Crystal record: Mn8Ru4SiGe3 (P-43m)

This crystal was built from Mn2RuSi (F-43m) by replacing 75% of the Si by Ge in an ordered pattern.

Method
The geometry is from PBEsol (GPAW, 550 eV cutoff) under symmetry constraints. Values from the machine-learned potential SevenNet-l3i5 follow a separate relaxation.

Computing times, on virtual CPUs of a shared server
Method | k-points | One run
PBEsol (GPAW) | 6×6×6 | 6 min on 8 CPUs
SevenNet-l3i5 | n/a | 1.5 s on 1 CPU
One run is the wall time to compute the 16-atom cell from scratch, at fixed geometry with those k-points, plus any analysis of its bands, orbitals and charges, which differs between methods.

The formation energy's elemental references include antiferromagnetic fcc Mn. The spins were started parallel, and another order may lie lower. The k-mesh alone can make changes of about 3% in the density of states, so its trend here is hardly resolved.

Properties
Formation energy (eV/atom): SevenNet-l3i5 gives −0.262
Volume per atom (Å³): SevenNet-l3i5 gives 12.70
Bulk modulus (GPa): SevenNet-l3i5 gives 215

Stability
At 0 K, SevenNet-l3i5 finds no imaginary vibration at the zone centre.

Structure
{"space_group": "P-43m (No. 215)", "abc_angstrom": [5.797, 5.797, 5.797], "angles": [90, 90, 90], "sites": [["Ge", "3d", 0, 0, 0.5], ["Si", "1b", 0.5, 0.5, 0.5], ["Mn", "4e", 0.2519, 0.2519, 0.2519], ["Mn", "3c", 0, 0.5, 0.5], ["Mn", "1a", 0, 0, 0], ["Ru", "4e", 0.2528, 0.2528, 0.7472]]}